Relaxed structures: Mo2Ru5

Films of Mo2Ru5 were cut with (0001) or (10-11) faces. Each has the bulk's composition, and bare surfaces. Indices refer to the conventional cell of the ordered crystal (R-3m). On the cubic axes of the simpler crystal in which Mo and Ru aren't told apart, (0001) is of the type {111} and (10-11) is of the type {955}. The in-plane lattice was held at the bulk's, and all atoms relaxed.

The (0001) surface of Mo2Ru5 (R-3m), 15.5 Å film, relaxed in r2SCAN:
7
Lattice="2.7132 0 0 -1.3566 2.3497 0 0 0 26.2676" pbc="T T F"
Ru 0 1.566 6.561
Mo 0 0 8.648
Ru 1.357 0.783 10.982
Ru 0 1.566 13.134
Ru 0 0 15.285
Mo 1.357 0.783 17.619
Ru 0 1.566 19.706

The (0001) surface of Mo2Ru5 (R-3m), 15.5 Å film, relaxed in PBEsol:
7
Lattice="2.699 0 0 -1.3495 2.3374 0 0 0 26.2676" pbc="T T F"
Ru 0 1.558 6.588
Mo 0 0 8.671
Ru 1.35 0.779 10.989
Ru 0 1.558 13.134
Ru 0 0 15.278
Mo 1.35 0.779 17.597
Ru 0 1.558 19.679

The (10-11) surface of Mo2Ru5 (R-3m), 9.3 Å film, relaxed in r2SCAN:
28
Lattice="2.7132 0 0 -1.3566 15.5717 0 0 0 22.0048" pbc="T T F"
Mo 0 3.497 6.649
Ru 0 10.023 7.03
Ru 1.357 1.163 7.312
Ru 1.357 7.777 7.628
Ru 1.357 14.491 7.919
Ru 0 5.511 8.059
Mo 0 12.154 8.206
Mo 1.357 3.203 8.912
Ru 1.357 9.784 9.258
Ru 0 1.024 9.491
Ru 0 7.649 9.794
Ru 0 14.246 10.087
Ru 1.357 5.41 10.435
Mo 1.357 12.024 10.646
Mo 0 3.076 11.359
Ru 0 9.69 11.57
Ru 1.357 0.854 11.918
Ru 1.357 7.451 12.211
Ru 1.357 14.076 12.513
Ru 0 5.316 12.746
Mo 0 11.896 13.093
Mo 1.357 2.945 13.799
Ru 1.357 9.589 13.946
Ru 0 0.609 14.085
Ru 0 7.323 14.377
Ru 0 13.937 14.693
Ru 1.357 5.077 14.975
Mo 1.357 11.603 15.356

The (10-11) surface of Mo2Ru5 (R-3m), 9.3 Å film, relaxed in PBEsol:
28
Lattice="2.699 0 0 -1.3495 15.5022 0 0 0 22.0048" pbc="T T F"
Mo 0 3.432 6.656
Ru 0 9.933 7.051
Ru 1.35 1.141 7.318
Ru 1.35 7.729 7.642
Ru 1.35 14.417 7.931
Ru 0 5.471 8.103
Mo 0 12.101 8.249
Mo 1.35 3.185 8.901
Ru 1.35 9.747 9.245
Ru 0 0.998 9.5
Ru 0 7.607 9.822
Ru 0 14.177 10.099
Ru 1.35 5.384 10.445
Mo 1.35 11.959 10.675
Mo 0 3.073 11.33
Ru 0 9.648 11.56
Ru 1.35 0.855 11.906
Ru 1.35 7.425 12.183
Ru 1.35 14.034 12.505
Ru 0 5.285 12.76
Mo 0 11.847 13.104
Mo 1.35 2.931 13.756
Ru 1.35 9.561 13.902
Ru 0 0.615 14.074
Ru 0 7.303 14.363
Ru 0 13.891 14.686
Ru 1.35 5.099 14.954
Mo 1.35 11.601 15.349
